Relaxed structures: VTaO4

In VTaO4, one V atom in 5 was replaced by Ti, Ni or Cd. All runs used one cell of 30 atoms, in which the atoms and the lattice relaxed.

VTaO4 (I-4m2), spin-polarized, relaxed in r2SCAN:
{"group": "I-4m2", "cell": {"a": 3.888, "c": 9.631}, "sites": [["O", "4e", 0, 0, 0.2167], ["O", "4f", 0, 0.5, 0.5428], ["Ta", "2d", 0, 0.5, 0.75], ["V", "2a", 0, 0, 0]]}

VTaO4 (I-4m2), spin-polarized, relaxed in r2SCAN+rVV10:
{"group": "I-4m2", "cell": {"a": 3.885, "c": 9.568}, "sites": [["O", "4e", 0, 0, 0.2175], ["O", "4f", 0, 0.5, 0.5416], ["Ta", "2d", 0, 0.5, 0.75], ["V", "2a", 0, 0, 0]]}

VTaO4 (I-4m2), spin-polarized, relaxed in HSE06:
{"group": "I-4m2", "cell": {"a": 3.888, "c": 9.622}, "sites": [["O", "4e", 0, 0, 0.2165], ["O", "4f", 0, 0.5, 0.5432], ["Ta", "2d", 0, 0.5, 0.75], ["V", "2a", 0, 0, 0]]}

Ti substituting for V in VTaO4 (I-4m2), 1 in 5, spin-polarized, relaxed in r2SCAN:
{"group": "I-4", "cell": {"a": 8.714, "c": 9.635}, "sites": [["O", "4e", 0, 0, 0.2069], ["O", "4f", 0, 0.5, 0.0364], ["O", "8g", 0.096, 0.6947, 0.295], ["O", "8g", 0.098, 0.2012, 0.9682], ["O", "8g", 0.1004, 0.7008, 0.7081], ["O", "8g", 0.1009, 0.2002, 0.5329], ["Ta", "2a", 0, 0, 0], ["Ta", "8g", 0.1018, 0.7014, 0.5027], ["Ti", "2c", 0, 0.5, 0.25], ["V", "8g", 0.0978, 0.2, 0.7502]]}

Ti substituting for V in VTaO4 (I-4m2), 1 in 5, spin-polarized, relaxed in PBEsol:
{"group": "I-4", "cell": {"a": 8.69, "c": 9.557}, "sites": [["O", "4e", 0, 0, 0.2091], ["O", "4f", 0, 0.5, 0.0365], ["O", "8g", 0.0978, 0.6964, 0.2931], ["O", "8g", 0.0992, 0.2002, 0.9649], ["O", "8g", 0.1002, 0.2001, 0.5348], ["O", "8g", 0.1006, 0.7007, 0.7099], ["Ta", "2a", 0, 0, 0], ["Ta", "8g", 0.1015, 0.7012, 0.5025], ["Ti", "2c", 0, 0.5, 0.25], ["V", "8g", 0.0975, 0.1997, 0.7495]]}

Ti substituting for V in VTaO4 (I-4m2), 1 in 5, spin-polarized, relaxed in r2SCAN+rVV10:
{"group": "I-4", "cell": {"a": 8.709, "c": 9.555}, "sites": [["O", "4e", 0, 0, 0.2085], ["O", "4f", 0, 0.5, 0.0358], ["O", "8g", 0.0963, 0.6949, 0.2934], ["O", "8g", 0.0981, 0.2011, 0.969], ["O", "8g", 0.1002, 0.7007, 0.7097], ["O", "8g", 0.1009, 0.2003, 0.5317], ["Ta", "2a", 0, 0, 0], ["Ta", "8g", 0.1019, 0.7015, 0.503], ["Ti", "2c", 0, 0.5, 0.25], ["V", "8g", 0.0983, 0.1997, 0.75]]}

Ti substituting for V in VTaO4 (I-4m2), 1 in 5, spin-polarized, relaxed in HSE06:
{"group": "I-4", "cell": {"a": 8.696, "c": 9.657}, "sites": [["O", "4e", 0, 0, 0.2059], ["O", "4f", 0, 0.5, 0.0386], ["O", "8g", 0.0958, 0.694, 0.2952], ["O", "8g", 0.0971, 0.2018, 0.9669], ["O", "8g", 0.1007, 0.7005, 0.7067], ["O", "8g", 0.1009, 0.2003, 0.5345], ["Ta", "2a", 0, 0, 0], ["Ta", "8g", 0.1018, 0.7013, 0.5019], ["Ti", "2c", 0, 0.5, 0.25], ["V", "8g", 0.0967, 0.2002, 0.7503]]}

Ni substituting for V in VTaO4 (I-4m2), 1 in 5, spin-polarized, relaxed in r2SCAN:
{"group": "I-4", "cell": {"a": 8.706, "c": 9.628}, "sites": [["Ni", "2c", 0, 0.5, 0.25], ["O", "4e", 0, 0, 0.2042], ["O", "4f", 0, 0.5, 0.036], ["O", "8g", 0.0927, 0.7021, 0.7033], ["O", "8g", 0.0977, 0.2022, 0.9601], ["O", "8g", 0.1011, 0.2016, 0.532], ["O", "8g", 0.1069, 0.708, 0.2935], ["Ta", "2a", 0, 0, 0], ["Ta", "8g", 0.0948, 0.7004, 0.4951], ["V", "8g", 0.0984, 0.2032, 0.7547]]}

Ni substituting for V in VTaO4 (I-4m2), 1 in 5, spin-polarized, relaxed in PBEsol:
{"group": "I-4", "cell": {"a": 8.67, "c": 9.557}, "sites": [["Ni", "2c", 0, 0.5, 0.25], ["O", "4e", 0, 0, 0.2073], ["O", "4f", 0, 0.5, 0.037], ["O", "8g", 0.0966, 0.7008, 0.7057], ["O", "8g", 0.097, 0.202, 0.9616], ["O", "8g", 0.0994, 0.2024, 0.5338], ["O", "8g", 0.1072, 0.7104, 0.2901], ["Ta", "2a", 0, 0, 0], ["Ta", "8g", 0.0974, 0.6996, 0.493], ["V", "8g", 0.0963, 0.2038, 0.7528]]}

Ni substituting for V in VTaO4 (I-4m2), 1 in 5, spin-polarized, relaxed in r2SCAN+rVV10:
{"group": "I-4", "cell": {"a": 8.699, "c": 9.558}, "sites": [["Ni", "2c", 0, 0.5, 0.25], ["O", "4e", 0, 0, 0.2055], ["O", "4f", 0, 0.5, 0.0351], ["O", "8g", 0.093, 0.702, 0.7044], ["O", "8g", 0.0977, 0.2023, 0.9613], ["O", "8g", 0.1012, 0.2016, 0.5318], ["O", "8g", 0.1066, 0.7078, 0.2919], ["Ta", "2a", 0, 0, 0], ["Ta", "8g", 0.0949, 0.7003, 0.495], ["V", "8g", 0.0986, 0.2032, 0.7547]]}

Ni substituting for V in VTaO4 (I-4m2), 1 in 5, spin-polarized, relaxed in HSE06:
{"group": "I-4", "cell": {"a": 8.698, "c": 9.644}, "sites": [["Ni", "2c", 0, 0.5, 0.25], ["O", "4e", 0, 0, 0.2032], ["O", "4f", 0, 0.5, 0.0353], ["O", "8g", 0.0928, 0.7018, 0.7031], ["O", "8g", 0.0979, 0.2018, 0.9585], ["O", "8g", 0.1005, 0.2016, 0.5322], ["O", "8g", 0.1081, 0.7085, 0.2955], ["Ta", "2a", 0, 0, 0], ["Ta", "8g", 0.0949, 0.7005, 0.4953], ["V", "8g", 0.0978, 0.2036, 0.7543]]}

Cd substituting for V in VTaO4 (I-4m2), 1 in 5, spin-polarized, relaxed in r2SCAN:
{"group": "I-4", "cell": {"a": 8.742, "c": 9.88}, "sites": [["Cd", "2c", 0, 0.5, 0.25], ["O", "4e", 0, 0, 0.202], ["O", "4f", 0, 0.5, 0.0172], ["O", "8g", 0.0937, 0.7044, 0.7043], ["O", "8g", 0.0973, 0.2009, 0.5271], ["O", "8g", 0.1007, 0.1975, 0.9538], ["O", "8g", 0.1172, 0.7138, 0.3063], ["Ta", "2a", 0, 0, 0], ["Ta", "8g", 0.0966, 0.7017, 0.5029], ["V", "8g", 0.0963, 0.2008, 0.753]]}

Cd substituting for V in VTaO4 (I-4m2), 1 in 5, spin-polarized, relaxed in PBEsol:
{"group": "I-4", "cell": {"a": 8.694, "c": 9.854}, "sites": [["Cd", "2c", 0, 0.5, 0.25], ["O", "4e", 0, 0, 0.2043], ["O", "4f", 0, 0.5, 0.0152], ["O", "8g", 0.0959, 0.2013, 0.5322], ["O", "8g", 0.0992, 0.7041, 0.7068], ["O", "8g", 0.1011, 0.1964, 0.9539], ["O", "8g", 0.1136, 0.7149, 0.3053], ["Ta", "2a", 0, 0, 0], ["Ta", "8g", 0.0999, 0.7009, 0.5026], ["V", "8g", 0.0942, 0.2011, 0.7497]]}

Cd substituting for V in VTaO4 (I-4m2), 1 in 5, spin-polarized, relaxed in r2SCAN+rVV10:
{"group": "I-4", "cell": {"a": 8.732, "c": 9.815}, "sites": [["Cd", "2c", 0, 0.5, 0.25], ["O", "4e", 0, 0, 0.2031], ["O", "4f", 0, 0.5, 0.016], ["O", "8g", 0.0943, 0.7042, 0.7055], ["O", "8g", 0.0972, 0.2008, 0.5274], ["O", "8g", 0.101, 0.1973, 0.9546], ["O", "8g", 0.1171, 0.7133, 0.3052], ["Ta", "2a", 0, 0, 0], ["Ta", "8g", 0.097, 0.7016, 0.5029], ["V", "8g", 0.0963, 0.2009, 0.7527]]}

Cd substituting for V in VTaO4 (I-4m2), 1 in 5, spin-polarized, relaxed in HSE06:
{"group": "I-4", "cell": {"a": 8.728, "c": 9.888}, "sites": [["Cd", "2c", 0, 0.5, 0.25], ["O", "4e", 0, 0, 0.2014], ["O", "4f", 0, 0.5, 0.017], ["O", "8g", 0.0936, 0.7039, 0.7041], ["O", "8g", 0.0968, 0.2008, 0.5274], ["O", "8g", 0.1006, 0.1973, 0.9527], ["O", "8g", 0.1181, 0.7134, 0.3078], ["Ta", "2a", 0, 0, 0], ["Ta", "8g", 0.0965, 0.7016, 0.503], ["V", "8g", 0.0961, 0.2008, 0.7526]]}
